Relaxed structures from a DFT study of Cu on Pb's site in PbTiO3 (P4mm)

They can include metastable forms and reference structures, such as a clean host or a free molecule. Learned potentials proposed many of the starting structures, and made any amorphous part.

A periodic cell (CuO36Pb11Ti12, charge -1), relaxed in r2SCAN:
60
Lattice="7.6846 -3.8423 4.4826 3.8423 7.6846 -4.4826 -3.8423 7.6846 4.4826" pbc="T T T"
Cu 3.845 7.687 -2.915
O 3.844 5.654 -2.752
Ti 5.795 5.751 -2.401
O 1.975 1.973 -0.575
O 1.886 5.747 -0.636
O 5.815 5.762 -0.641
O 1.892 9.637 -0.633
Pb -0.024 3.823 0.048
Pb 7.734 3.849 0.047
Pb 3.851 3.858 0.014
Pb 7.684 7.704 0.048
Pb -0.023 7.685 0.066
Pb 3.857 7.708 0.127
Pb 3.855 11.517 0.055
Pb -0.008 11.555 0.07
O 7.666 1.873 1.627
O 3.865 1.961 1.598
O 1.95 3.865 1.6
O 5.793 3.854 1.627
O -0.009 5.753 1.646
O 3.85 5.777 1.613
O 7.672 5.808 1.636
O 1.915 7.687 1.628
O 5.757 7.705 1.646
O 1.946 11.505 1.648
O 2.046 0.001 1.707
O 5.729 -0.017 1.654
O -0.002 2.032 1.716
O 9.478 3.847 1.722
O -0.007 9.61 1.661
O 3.849 9.589 1.656
Ti 1.946 1.946 2.053
Ti 5.763 1.925 2.074
Ti 9.586 1.906 2.087
Ti 1.911 5.754 2.07
Ti 5.771 5.763 2.083
Ti 9.587 5.791 2.089
Ti 1.915 9.611 2.106
Ti 5.78 9.62 2.174
O 5.755 1.945 3.834
O 1.975 1.968 3.812
O 1.932 5.736 3.826
O 5.765 5.752 3.841
O 5.704 -1.866 3.912
O -1.861 5.699 3.908
O 5.715 9.546 3.92
O 1.929 9.596 3.862
Pb -0.019 7.664 4.54
Pb 3.832 3.834 4.595
Pb 3.841 7.656 4.556
O 5.734 0.033 6.124
O 0.024 5.716 6.115
O 5.729 7.657 6.136
O 3.838 1.927 6.176
O 1.912 3.832 6.175
O 5.776 3.842 6.162
O 3.832 5.755 6.173
Ti 5.754 1.929 6.645
Ti 5.751 5.75 6.645
Ti 1.927 5.752 6.646

A periodic cell (CuO36Pb11Ti12, charge +1), relaxed in r2SCAN:
60
Lattice="7.6846 -3.8423 4.4826 3.8423 7.6846 -4.4826 -3.8423 7.6846 4.4826" pbc="T T T"
Cu 3.843 7.681 -3.001
O 3.848 5.857 -2.837
Ti 5.848 5.702 -2.38
O 2.013 1.982 -0.58
O 1.889 5.716 -0.627
O 5.811 5.727 -0.622
O 1.895 9.653 -0.63
Pb 3.857 3.849 0.011
Pb 7.726 3.839 0.004
Pb 7.677 7.721 0.047
Pb 3.877 11.523 0.047
Pb -0.033 7.685 0.062
Pb 3.855 7.708 0.168
O 5.78 0.009 1.644
O 0 1.82 1.642
O 5.743 3.826 1.634
O 9.702 3.842 1.642
O 3.821 5.749 1.642
O -0.009 5.765 1.634
O 1.915 7.688 1.647
O -0.001 9.603 1.632
O 1.824 0.001 1.654
O 3.833 1.876 1.666
O 7.695 1.956 1.661
O 1.869 3.835 1.665
O 7.687 5.71 1.67
O 5.758 7.676 1.654
O 3.835 9.613 1.658
O 1.883 11.542 1.666
Ti 9.541 1.847 2.101
Ti 5.762 1.915 2.098
Ti 1.99 1.998 2.098
Ti 5.738 5.741 2.092
Ti 1.892 5.77 2.089
Ti 9.536 5.84 2.097
Ti 1.903 9.602 2.098
Ti 5.778 9.625 2.162
O 1.899 5.781 3.848
O 5.752 5.764 3.848
O 5.712 -1.842 3.911
O 5.767 1.906 3.856
O 1.954 1.953 3.855
O -1.832 5.707 3.905
O 5.702 9.539 3.899
O 1.906 9.604 3.856
Pb 7.662 -0.014 4.489
Pb 3.831 7.645 4.512
Pb -0.006 7.668 4.49
Pb 7.668 7.711 4.49
Pb 3.846 3.849 4.62
O 5.807 7.689 6.148
O 5.794 0 6.154
O 3.849 1.899 6.183
O 5.778 3.845 6.175
O 1.906 3.861 6.186
O 0.007 5.81 6.16
O 3.861 5.792 6.184
Ti 5.767 1.944 6.648
Ti 5.775 5.744 6.647
Ti 1.961 5.777 6.652

A periodic cell (CuO36Pb11Ti12, atomic moments summing to 1 μB), relaxed in r2SCAN:
60
Lattice="7.6846 -3.8423 4.4826 3.8423 7.6846 -4.4826 -3.8423 7.6846 4.4826" pbc="T T T"
Cu 3.843 7.684 -3.081
O 3.848 5.777 -2.811
Ti 5.824 5.723 -2.379
O 1.998 1.979 -0.589
O 1.893 5.726 -0.623
O 5.811 5.743 -0.623
O 1.902 9.643 -0.622
Pb -0.017 3.797 0.04
Pb 3.861 3.848 0.026
Pb 7.753 3.841 0.043
Pb -0.013 11.58 0.044
Pb -0.025 7.687 0.067
Pb 3.855 7.703 0.143
Pb 7.681 7.707 0.055
Pb 3.861 11.525 0.055
O 3.846 1.916 1.642
O 1.91 3.847 1.643
O 5.764 3.839 1.643
O -0.009 5.758 1.639
O 3.833 5.764 1.635
O 1.914 7.687 1.638
O -0.004 9.608 1.642
O 1.909 0.003 1.671
O 5.758 0 1.652
O 0.002 1.905 1.665
O 7.684 1.918 1.654
O 9.62 3.843 1.674
O 7.683 5.753 1.663
O 5.757 7.687 1.651
O 3.84 9.6 1.654
O 1.914 11.529 1.662
Ti 5.763 1.919 2.096
Ti 9.561 1.869 2.106
Ti 1.971 1.977 2.092
Ti 1.9 5.765 2.086
Ti 5.751 5.75 2.096
Ti 9.561 5.817 2.105
Ti 1.907 9.606 2.101
Ti 5.776 9.622 2.16
O 1.96 1.958 3.849
O 1.913 5.762 3.843
O 5.706 -1.855 3.904
O 5.758 1.921 3.854
O -1.846 5.709 3.898
O 5.752 5.759 3.852
O 5.708 9.547 3.901
O 1.913 9.6 3.857
Pb -0.039 7.67 4.523
Pb 3.829 7.658 4.531
Pb 3.841 3.846 4.604
O 5.765 0.009 6.143
O 0.012 5.769 6.14
O 5.77 7.678 6.141
O 3.843 1.911 6.176
O 1.907 3.85 6.175
O 5.778 3.842 6.164
O 3.847 5.778 6.174
Ti 5.762 1.936 6.637
Ti 5.767 5.748 6.633
Ti 1.944 5.769 6.643

A periodic cell (CuO36Pb11Ti12, charge -1), relaxed in r2SCAN:
60
Lattice="7.6846 -3.8423 4.4826 3.8423 7.6846 -4.4826 -3.8423 7.6846 4.4826" pbc="T T T"
Cu 3.741 7.691 -3.091
O 3.867 5.765 -2.804
Ti 5.804 5.779 -2.382
O 2.005 1.973 -0.593
O 1.909 5.75 -0.646
O 5.806 5.753 -0.622
O 1.915 9.651 -0.641
Pb -0.001 3.818 0.049
Pb 3.846 3.857 0.027
Pb 7.703 3.862 0.044
Pb 7.679 7.72 0.049
Pb -0.002 7.7 0.055
Pb 3.857 7.721 0.123
Pb 3.86 11.536 0.059
Pb 0.002 11.578 0.065
O 7.664 1.841 1.635
O 3.879 2.014 1.615
O 1.916 3.865 1.607
O 5.829 3.866 1.647
O 0.003 5.782 1.629
O 3.851 5.769 1.627
O 7.67 5.859 1.638
O 1.936 7.699 1.631
O 0.006 9.607 1.642
O 5.707 -0.013 1.675
O 0.021 1.936 1.669
O 5.735 7.72 1.651
O 3.849 9.625 1.663
O 1.916 11.53 1.653
O 2.159 0.016 1.79
O 9.389 3.855 1.763
Ti 1.961 1.938 2.073
Ti 5.769 1.931 2.089
Ti 9.58 1.926 2.078
Ti 1.917 5.763 2.074
Ti 5.775 5.776 2.092
Ti 9.584 5.799 2.083
Ti 1.92 9.627 2.104
Ti 5.783 9.632 2.175
O 5.766 1.947 3.849
O 1.966 1.994 3.833
O 1.928 5.747 3.832
O 5.707 -1.877 3.928
O -1.833 5.736 3.896
O 5.771 5.775 3.85
O 1.925 9.616 3.862
O 5.723 9.569 3.923
Pb 3.84 3.844 4.596
Pb -0.014 7.675 4.556
Pb 3.847 7.666 4.562
O 5.787 0.032 6.127
O 5.774 3.853 6.148
O 0.034 5.686 6.128
O 5.779 7.675 6.126
O 3.851 1.915 6.181
O 1.944 3.841 6.172
O 3.842 5.788 6.176
Ti 5.772 1.943 6.631
Ti 5.771 5.76 6.627
Ti 1.933 5.755 6.661

A periodic cell (CuO36Pb11Ti12, charge -1), relaxed in r2SCAN:
60
Lattice="7.6846 -3.8423 4.4826 3.8423 7.6846 -4.4826 -3.8423 7.6846 4.4826" pbc="T T T"
O 3.868 5.664 -2.664
Ti 5.757 5.772 -2.339
O 1.887 1.737 -0.569
O 1.891 5.745 -0.592
O 5.812 5.737 -0.572
O 1.92 9.613 -0.581
Pb 0.025 4.108 0.026
Pb 3.88 3.83 0.079
Pb 7.797 3.813 0.081
Pb 0.04 7.741 0.073
Pb 3.87 7.689 0.089
Pb 7.711 7.667 0.07
Pb 3.832 11.498 0.083
Pb 0.022 11.573 0.133
O 7.712 1.847 1.624
O 3.884 1.924 1.619
O 1.928 3.826 1.627
O 5.818 3.826 1.632
O 3.879 5.731 1.647
O 7.732 5.78 1.62
O 5.792 7.671 1.63
O 5.784 -0.063 1.687
O 0.024 5.779 1.669
O 1.962 7.671 1.674
O 0.007 9.569 1.717
O 3.881 9.576 1.686
O 1.957 11.486 1.685
O 2.073 -0.047 1.792
O 0.03 1.837 1.785
O 9.523 3.82 1.797
Ti 5.802 1.886 2.043
Ti 1.924 1.859 2.103
Ti 9.671 1.956 2.112
Ti 1.964 5.737 2.114
Ti 5.832 5.739 2.074
Ti 9.671 5.727 2.137
Ti 5.812 9.582 2.148
Ti 1.951 9.591 2.151
O 5.837 1.898 3.815
O 5.853 5.741 3.832
O 5.851 -2.097 3.872
O 1.999 1.907 3.864
O -1.855 5.695 3.91
O 1.949 5.701 3.866
O 5.784 9.54 3.899
O 1.963 9.582 3.908
Cu 7.705 -2.499 4.221
Pb 3.873 3.775 4.505
Pb 3.907 7.658 4.548
Pb -0.031 7.617 4.593
O 3.87 5.71 5.99
O 5.83 -0.009 6.124
O 3.883 1.863 6.142
O 1.981 3.782 6.106
O 5.775 3.806 6.115
O 0.062 5.668 6.158
O 5.753 7.622 6.189
Ti 5.772 1.895 6.646
Ti 1.968 5.686 6.562
Ti 5.756 5.697 6.604

A periodic cell (CuO69Pb22Ti23, charge -1), relaxed in r2SCAN:
115
Lattice="-11.5269 3.8423 0 0 -11.5269 4.4826 -3.8423 7.6846 8.9651" pbc="T T T"
Cu -11.526 3.848 1.488
O -3.852 -1.96 1.675
O -9.573 -0.017 1.688
O -5.731 -0.001 1.699
O -7.662 1.891 1.684
O -3.854 1.961 1.681
O -2.041 0.005 1.768
O -11.521 1.817 1.764
O -9.484 3.849 1.768
Ti -5.755 -1.918 2.138
Ti -1.93 -1.932 2.13
Ti -9.582 1.912 2.135
Ti -5.757 1.93 2.145
Ti -1.931 1.946 2.137
Ti -9.602 -1.921 2.151
O -5.763 -5.753 3.911
O -1.919 -5.753 3.906
O -9.599 -1.906 3.909
O -5.743 -1.91 3.898
O -1.939 -1.936 3.89
O -9.574 1.907 3.895
O -5.756 1.93 3.906
O -1.94 1.953 3.897
O -9.573 5.792 3.891
O -9.564 -5.719 3.962
Pb -7.724 -7.677 4.593
Pb -3.854 -7.672 4.591
Pb -11.527 -3.877 4.588
Pb -7.676 -3.827 4.589
Pb -3.84 -3.829 4.583
Pb -11.522 0.005 4.577
Pb -7.673 0.01 4.595
Pb -3.829 0.012 4.58
Pb -11.518 3.853 4.639
Pb -7.67 3.858 4.601
Pb -3.838 3.862 4.616
O -5.784 -7.67 6.183
O -1.944 -7.66 6.163
O -7.663 -5.715 6.167
O -3.841 -5.741 6.169
O -11.524 -5.647 6.248
O -9.578 -3.814 6.164
O -5.746 -3.822 6.171
O -1.915 -3.834 6.16
O -11.522 -1.917 6.171
O -7.674 -1.895 6.181
O -3.834 -1.908 6.165
O -9.604 0.007 6.166
O -5.748 0.009 6.17
O -11.523 1.929 6.164
O -7.678 1.924 6.184
O -3.834 1.927 6.183
O -13.439 3.849 6.169
O -9.6 3.844 6.171
O -5.758 3.848 6.196
O -11.522 5.767 6.176
O -7.674 5.764 6.197
O -13.445 7.692 6.199
Ti -1.917 -5.753 6.617
Ti -9.582 -5.738 6.613
Ti -5.755 -5.75 6.625
Ti -9.602 -1.913 6.627
Ti -5.755 -1.912 6.628
Ti -1.923 -1.921 6.618
Ti -9.6 1.916 6.626
Ti -5.755 1.923 6.639
Ti -13.448 5.772 6.64
Ti -9.593 5.768 6.636
Ti -5.747 5.771 6.697
O -5.757 -5.748 8.386
O -13.451 -1.913 8.376
O -9.606 -1.923 8.387
O -5.747 -1.923 8.386
O -13.453 1.91 8.374
O -9.617 1.907 8.382
O -5.759 1.906 8.395
O -5.8 5.718 8.442
O -13.443 5.752 8.395
O -9.601 5.75 8.391
O -13.399 9.56 8.444
Pb -11.533 -3.835 9.087
Pb -7.669 -3.843 9.098
Pb -3.84 -3.845 9.129
Pb -11.542 -0.007 9.106
Pb -7.675 -0.018 9.102
Pb -3.841 -0.01 9.109
Pb -11.539 3.825 9.107
Pb -7.684 3.83 9.079
Pb -3.837 3.883 9.082
Pb -11.508 7.682 9.083
Pb -7.629 7.692 9.071
O -5.785 3.822 10.648
O -3.839 -5.771 10.7
O -9.602 -3.841 10.667
O -5.769 -3.846 10.698
O -11.533 -1.926 10.676
O -7.679 -1.92 10.677
O -3.84 -1.92 10.698
O -13.439 -0.003 10.699
O -9.611 -0.005 10.664
O -5.756 -0.012 10.674
O -11.538 1.912 10.678
O -7.689 1.898 10.666
O -3.838 1.926 10.666
O -13.449 3.831 10.68
O -9.614 3.828 10.66
O -11.519 5.749 10.662
Ti -9.605 -1.92 11.123
Ti -9.61 1.92 11.12
Ti -5.762 1.917 11.114
Ti -13.453 -1.913 11.181
Ti -5.75 -1.934 11.174
Ti -13.459 1.908 11.181
O -9.604 -1.922 12.877
O -5.807 -1.879 12.919

A periodic cell (CuO69Pb22Ti23, charge +1), relaxed in r2SCAN:
115
Lattice="-11.5269 3.8423 0 0 -11.5269 4.4826 -3.8423 7.6846 8.9651" pbc="T T T"
Cu -11.518 3.849 1.489
O -3.836 -1.863 1.693
O -9.644 0.008 1.695
O -5.775 0.021 1.671
O -1.812 0.007 1.661
O -3.825 1.884 1.693
O -11.521 2.028 1.661
O -7.682 1.972 1.691
O -9.698 3.848 1.662
Ti -1.985 -1.986 2.122
Ti -9.618 -1.941 2.132
Ti -5.783 -1.892 2.128
Ti -9.531 1.856 2.123
Ti -5.754 1.93 2.138
Ti -1.975 1.999 2.129
O -5.77 -5.769 3.899
O -1.89 -5.789 3.894
O -9.523 -5.696 3.938
O -9.621 -1.945 3.892
O -5.772 -1.908 3.887
O -1.945 -1.942 3.875
O -9.574 1.899 3.876
O -5.759 1.922 3.893
O -1.936 1.951 3.881
O -9.569 5.786 3.89
Pb -7.697 -7.674 4.518
Pb -3.849 -7.661 4.54
Pb -11.516 -3.857 4.522
Pb -7.66 -3.823 4.557
Pb -3.84 -3.836 4.593
Pb -11.514 0.004 4.585
Pb -7.67 0.004 4.608
Pb -3.844 0.01 4.6
Pb -7.655 3.857 4.61
Pb -3.836 3.874 4.62
Pb -11.517 3.854 4.682
O -11.514 -5.859 6.15
O -5.733 -7.69 6.155
O -1.865 -7.683 6.177
O -7.673 -5.81 6.183
O -3.815 -5.773 6.162
O -5.761 -3.854 6.165
O -9.637 -3.845 6.186
O -1.911 -3.834 6.16
O -11.514 -1.91 6.155
O -7.689 -1.932 6.178
O -3.84 -1.924 6.165
O -9.599 0.008 6.179
O -5.759 0 6.181
O -11.52 1.929 6.175
O -7.678 1.926 6.188
O -3.837 1.927 6.186
O -13.443 3.847 6.179
O -9.597 3.846 6.181
O -5.757 3.843 6.189
O -11.52 5.765 6.187
O -7.673 5.765 6.186
O -13.437 7.689 6.192
Ti -5.724 -5.773 6.623
Ti -9.522 -5.692 6.62
Ti -1.896 -5.737 6.619
Ti -9.607 -1.901 6.634
Ti -5.761 -1.927 6.625
Ti -1.924 -1.922 6.63
Ti -9.594 1.921 6.641
Ti -5.757 1.924 6.64
Ti -13.451 5.779 6.641
Ti -9.584 5.778 6.629
Ti -5.745 5.771 6.688
O -5.735 -5.768 8.377
O -13.432 -1.905 8.374
O -9.608 -1.912 8.391
O -5.75 -1.934 8.38
O -13.451 1.913 8.383
O -9.595 1.934 8.399
O -5.75 1.942 8.4
O -5.825 5.701 8.431
O -13.455 5.786 8.399
O -9.578 5.788 8.391
O -13.367 9.548 8.429
Pb -7.702 3.826 9.041
Pb -3.839 3.86 9.005
Pb -11.506 7.672 9.026
Pb -7.649 7.692 9
Pb -11.53 -3.818 9.093
Pb -7.649 -3.832 9.096
Pb -3.832 -3.842 9.134
Pb -11.534 0.004 9.095
Pb -7.672 -0.016 9.091
Pb -3.84 -0.028 9.08
Pb -11.537 3.827 9.088
O -3.839 1.916 10.637
O -3.832 -5.775 10.707
O -9.598 -3.838 10.668
O -5.769 -3.844 10.701
O -11.518 -1.918 10.669
O -7.676 -1.918 10.667
O -3.834 -1.907 10.699
O -13.421 0.004 10.702
O -9.593 0.011 10.668
O -5.758 -0.006 10.66
O -11.518 1.936 10.661
O -7.669 1.94 10.665
O -13.442 3.84 10.656
O -5.714 3.85 10.663
O -9.594 3.866 10.659
O -11.537 5.783 10.652
Ti -9.595 -1.912 11.107
Ti -9.599 1.937 11.102
Ti -5.747 1.899 11.1
Ti -13.443 -1.907 11.169
Ti -5.744 -1.932 11.164
Ti -13.446 1.915 11.161
O -9.598 -1.913 12.871
O -5.82 -1.855 12.906

A periodic cell (CuO69Pb22Ti23, atomic moments summing to 1 μB), relaxed in r2SCAN:
115
Lattice="-11.5269 3.8423 0 0 -11.5269 4.4826 -3.8423 7.6846 8.9651" pbc="T T T"
Cu -11.523 3.848 1.402
O -3.845 -1.91 1.685
O -9.61 -0.004 1.688
O -5.756 0.008 1.685
O -1.902 0.005 1.693
O -11.522 1.941 1.69
O -7.674 1.932 1.686
O -3.838 1.92 1.687
O -9.615 3.849 1.691
Ti -1.962 -1.966 2.127
Ti -9.611 -1.932 2.139
Ti -5.771 -1.907 2.133
Ti -9.555 1.882 2.129
Ti -5.756 1.928 2.137
Ti -1.957 1.975 2.135
O -5.767 -5.76 3.904
O -1.909 -5.77 3.897
O -9.541 -5.705 3.934
O -9.606 -1.926 3.897
O -5.761 -1.911 3.892
O -1.944 -1.945 3.882
O -9.574 1.9 3.884
O -5.758 1.923 3.895
O -1.939 1.953 3.89
O -9.572 5.79 3.888
Pb -7.733 -7.679 4.559
Pb -3.856 -7.669 4.565
Pb -11.524 -3.893 4.558
Pb -7.667 -3.827 4.571
Pb -3.842 -3.837 4.59
Pb -11.52 -0.004 4.582
Pb -7.672 0.003 4.599
Pb -3.839 0.008 4.593
Pb -7.663 3.854 4.604
Pb -3.837 3.866 4.616
Pb -11.519 3.852 4.655
O -5.757 -7.682 6.17
O -1.905 -7.673 6.17
O -11.519 -5.773 6.176
O -7.669 -5.766 6.175
O -3.827 -5.76 6.166
O -9.607 -3.829 6.172
O -5.756 -3.84 6.17
O -1.913 -3.833 6.161
O -11.518 -1.915 6.162
O -7.681 -1.916 6.177
O -3.837 -1.918 6.166
O -9.602 0.009 6.169
O -5.754 0.005 6.173
O -11.521 1.927 6.167
O -7.678 1.923 6.181
O -3.836 1.925 6.18
O -13.442 3.849 6.171
O -9.599 3.846 6.171
O -5.76 3.846 6.183
O -11.52 5.765 6.176
O -7.675 5.764 6.183
O -13.441 7.691 6.189
Ti -5.739 -5.765 6.623
Ti -9.551 -5.711 6.616
Ti -1.905 -5.745 6.616
Ti -9.605 -1.904 6.625
Ti -5.757 -1.919 6.625
Ti -1.922 -1.919 6.622
Ti -9.598 1.921 6.629
Ti -5.756 1.926 6.634
Ti -13.448 5.777 6.636
Ti -9.589 5.774 6.63
Ti -5.748 5.772 6.678
O -5.747 -5.762 8.381
O -13.441 -1.911 8.373
O -9.605 -1.917 8.383
O -5.752 -1.928 8.381
O -13.45 1.914 8.378
O -9.603 1.921 8.386
O -5.759 1.926 8.392
O -5.814 5.71 8.421
O -13.445 5.771 8.392
O -9.59 5.768 8.388
O -13.383 9.558 8.423
Pb -3.84 3.897 9.044
Pb -11.503 7.679 9.05
Pb -7.616 7.689 9.041
Pb -11.529 -3.825 9.091
Pb -7.66 -3.836 9.095
Pb -3.837 -3.842 9.12
Pb -11.533 0 9.092
Pb -7.673 -0.011 9.091
Pb -3.841 -0.006 9.085
Pb -11.534 3.834 9.087
Pb -7.693 3.83 9.056
O -3.835 -5.771 10.693
O -9.6 -3.839 10.663
O -5.768 -3.843 10.69
O -11.523 -1.92 10.664
O -7.677 -1.917 10.666
O -3.836 -1.91 10.687
O -13.431 0.002 10.688
O -9.6 0.004 10.662
O -5.758 -0.007 10.661
O -11.525 1.926 10.66
O -7.68 1.922 10.662
O -3.839 1.923 10.65
O -13.445 3.837 10.657
O -9.603 3.848 10.657
O -5.751 3.836 10.653
O -11.529 5.769 10.653
Ti -9.599 -1.916 11.115
Ti -9.605 1.927 11.111
Ti -5.754 1.907 11.104
Ti -13.446 -1.908 11.162
Ti -5.746 -1.929 11.157
Ti -13.449 1.914 11.156
O -9.599 -1.916 12.872
O -5.813 -1.866 12.901

A periodic cell (CuO36Pb11Ti12, charge +1), relaxed in HSE06:
60
Lattice="7.6846 -3.8423 4.4826 3.8423 7.6846 -4.4826 -3.8423 7.6846 4.4826" pbc="T T T"
Cu 3.84 7.682 -3.001
O 3.843 5.88 -2.831
Ti 5.843 5.7 -2.377
O 1.876 5.708 -0.654
O 5.818 5.717 -0.657
O 1.887 9.661 -0.653
O 2.002 1.977 -0.616
Pb -0.025 3.829 0.043
Pb 7.729 3.843 0.038
Pb -0.016 11.551 0.044
Pb 3.862 3.86 0.051
Pb -0.023 7.685 0.11
Pb 7.668 7.721 0.087
Pb 3.881 11.516 0.086
Pb 3.855 7.703 0.198
O 1.8 -0.001 1.648
O 5.781 0.012 1.632
O -0.003 1.8 1.645
O 5.742 3.829 1.63
O -0.006 5.764 1.638
O 3.825 5.751 1.644
O 0.001 9.604 1.638
O 3.83 1.877 1.654
O 7.697 1.959 1.657
O 1.874 3.83 1.659
O 9.722 3.842 1.65
O 7.691 5.71 1.668
O 1.921 7.687 1.653
O 5.76 7.673 1.652
O 3.836 9.612 1.653
O 1.883 11.542 1.665
Ti 9.538 1.847 2.112
Ti 5.761 1.917 2.1
Ti 1.989 1.992 2.097
Ti 5.743 5.739 2.104
Ti 1.894 5.767 2.1
Ti 9.535 5.837 2.112
Ti 1.903 9.603 2.109
Ti 5.781 9.624 2.165
O 5.766 1.903 3.819
O 1.963 1.958 3.817
O 1.902 5.778 3.821
O 5.76 5.761 3.821
O 1.907 9.608 3.829
O 5.715 -1.845 3.865
O -1.841 5.714 3.869
O 5.716 9.553 3.864
Pb 3.825 7.648 4.55
Pb -0.008 7.668 4.516
Pb 3.848 3.85 4.653
O 5.795 -0.008 6.149
O -0.002 5.811 6.149
O 5.806 7.696 6.142
O 3.85 1.899 6.173
O 5.776 3.844 6.172
O 1.907 3.859 6.176
O 3.858 5.794 6.173
Ti 5.774 5.747 6.649
Ti 1.955 5.777 6.646
Ti 5.769 1.942 6.651

A periodic cell (CuO36Pb11Ti12, net moment 1 μB), relaxed in HSE06:
60
Lattice="7.6846 -3.8423 4.4826 3.8423 7.6846 -4.4826 -3.8423 7.6846 4.4826" pbc="T T T"
Cu 3.84 7.682 -3.117
O 3.842 5.782 -2.81
Ti 5.818 5.722 -2.373
O 1.887 5.724 -0.651
O 5.813 5.738 -0.655
O 1.985 1.972 -0.624
O 1.897 9.647 -0.649
Pb -0.019 3.792 0.08
Pb 7.759 3.845 0.079
Pb 3.865 3.854 0.067
Pb -0.018 7.688 0.113
Pb 7.677 7.706 0.097
Pb 3.863 11.524 0.096
Pb -0.012 11.585 0.086
Pb 3.855 7.701 0.174
O 5.759 0.002 1.648
O 3.842 1.916 1.636
O 1.913 3.843 1.64
O 5.762 3.84 1.641
O -0.003 5.76 1.645
O 3.838 5.765 1.634
O 1.922 7.686 1.641
O 5.759 7.684 1.647
O 3.842 9.601 1.649
O 1.901 0 1.663
O -0.002 1.899 1.665
O 7.683 1.923 1.65
O 9.623 3.843 1.672
O 7.684 5.753 1.659
O 0 9.608 1.65
O 1.913 11.528 1.66
Ti 5.761 1.921 2.101
Ti 9.559 1.872 2.116
Ti 1.968 1.97 2.093
Ti 5.755 5.748 2.106
Ti 1.903 5.762 2.096
Ti 9.559 5.815 2.118
Ti 1.909 9.606 2.11
Ti 5.778 9.62 2.158
O 5.756 1.921 3.82
O 1.965 1.961 3.813
O 1.919 5.758 3.815
O 5.754 5.757 3.823
O 1.916 9.604 3.828
O 5.715 -1.863 3.862
O -1.857 5.718 3.861
O 5.721 9.558 3.862
Pb 3.843 3.846 4.637
Pb -0.047 7.672 4.559
Pb 3.823 7.661 4.573
O 5.767 0.004 6.14
O 0.005 5.77 6.135
O 5.769 7.683 6.137
O 3.845 1.912 6.169
O 1.91 3.847 6.168
O 5.775 3.844 6.163
O 3.846 5.777 6.168
Ti 5.766 1.935 6.638
Ti 1.94 5.769 6.638
Ti 5.768 5.753 6.637

A periodic cell (CuO36Pb11Ti12, charge -1), relaxed in HSE06:
60
Lattice="7.6846 -3.8423 4.4826 3.8423 7.6846 -4.4826 -3.8423 7.6846 4.4826" pbc="T T T"
Cu 3.836 7.679 -3.494
O 3.841 5.688 -2.752
Ti 5.771 5.764 -2.369
O 5.8 5.755 -0.651
O 1.946 1.947 -0.619
O 1.892 5.751 -0.646
O 1.899 9.622 -0.642
Pb -0.015 3.796 0.11
Pb 3.853 3.848 0.086
Pb 7.75 3.849 0.103
Pb -0.008 7.686 0.116
Pb 3.858 7.702 0.144
Pb 7.689 7.694 0.111
Pb 3.848 11.526 0.111
Pb -0.012 11.577 0.122
O 3.855 1.949 1.62
O 7.673 1.891 1.636
O 1.941 3.856 1.623
O 5.783 3.852 1.645
O 3.851 5.776 1.631
O 7.68 5.792 1.644
O 1.923 7.686 1.639
O 2.007 0.001 1.719
O 5.742 -0.011 1.659
O -0.003 1.992 1.716
O 9.516 3.843 1.73
O -0.004 5.759 1.664
O 5.762 7.698 1.652
O -0.003 9.607 1.671
O 3.849 9.597 1.657
O 1.935 11.515 1.654
Ti 1.926 1.925 2.091
Ti 5.763 1.924 2.097
Ti 9.599 1.921 2.118
Ti 1.913 5.754 2.097
Ti 5.773 5.758 2.106
Ti 9.603 5.771 2.122
Ti 1.916 9.612 2.117
Ti 5.781 9.621 2.16
O 5.757 1.936 3.814
O 1.958 1.957 3.809
O 1.933 5.741 3.814
O 5.768 5.752 3.823
O 1.926 9.606 3.835
O 5.734 -1.895 3.863
O -1.895 5.743 3.87
O 5.749 9.584 3.871
Pb 3.84 3.838 4.613
Pb -0.047 7.672 4.595
Pb 3.838 7.675 4.604
O 5.742 0.016 6.143
O 0.011 5.731 6.128
O 5.741 7.669 6.138
O 3.842 1.924 6.158
O 1.913 3.835 6.153
O 5.769 3.842 6.15
O 3.834 5.759 6.152
Ti 5.756 1.93 6.642
Ti 1.927 5.756 6.635
Ti 5.754 5.755 6.638

A periodic cell (CuO36Pb11Ti12, charge +1), relaxed in DD-RSH-CAM:
60
Lattice="7.6846 -3.8423 4.4826 3.8423 7.6846 -4.4826 -3.8423 7.6846 4.4826" pbc="T T T"
Cu 3.839 7.682 -2.96
O 3.843 5.888 -2.817
Ti 5.843 5.702 -2.38
O 1.871 5.704 -0.668
O 5.821 5.713 -0.671
O 1.881 9.667 -0.666
O 1.998 1.974 -0.632
Pb -0.026 3.836 0.052
Pb 7.723 3.846 0.054
Pb 3.861 3.85 0.071
Pb -0.032 7.688 0.115
Pb 7.675 7.728 0.101
Pb -0.016 11.541 0.058
Pb 3.88 11.518 0.101
Pb 3.855 7.707 0.232
O 5.783 0.012 1.625
O 5.742 3.829 1.626
O -0.005 5.77 1.638
O 3.826 5.755 1.642
O 0.001 9.6 1.64
O 1.792 0 1.66
O -0.002 1.792 1.658
O 3.83 1.874 1.651
O 7.697 1.958 1.651
O 1.872 3.832 1.658
O 9.73 3.844 1.663
O 7.693 5.715 1.662
O 1.916 7.687 1.653
O 5.763 7.673 1.653
O 3.835 9.613 1.658
O 1.883 11.543 1.664
Ti 9.537 1.849 2.108
Ti 5.761 1.918 2.093
Ti 1.99 1.993 2.096
Ti 5.747 5.735 2.102
Ti 1.893 5.763 2.099
Ti 9.537 5.838 2.111
Ti 1.899 9.606 2.104
Ti 5.782 9.625 2.162
O 5.714 -1.845 3.846
O 5.771 1.897 3.798
O 1.964 1.958 3.803
O 1.899 5.78 3.806
O 5.764 5.763 3.805
O 1.908 9.608 3.812
O 5.718 9.555 3.849
O -1.842 5.713 3.854
Pb -0.006 7.667 4.531
Pb 3.827 7.644 4.569
Pb 3.852 3.843 4.659
O 5.799 -0.007 6.149
O -0.002 5.811 6.146
O 5.807 7.695 6.144
O 3.851 1.902 6.174
O 5.777 3.843 6.173
O 1.909 3.859 6.175
O 3.858 5.788 6.17
Ti 5.77 1.941 6.647
Ti 5.774 5.748 6.645
Ti 1.953 5.78 6.639
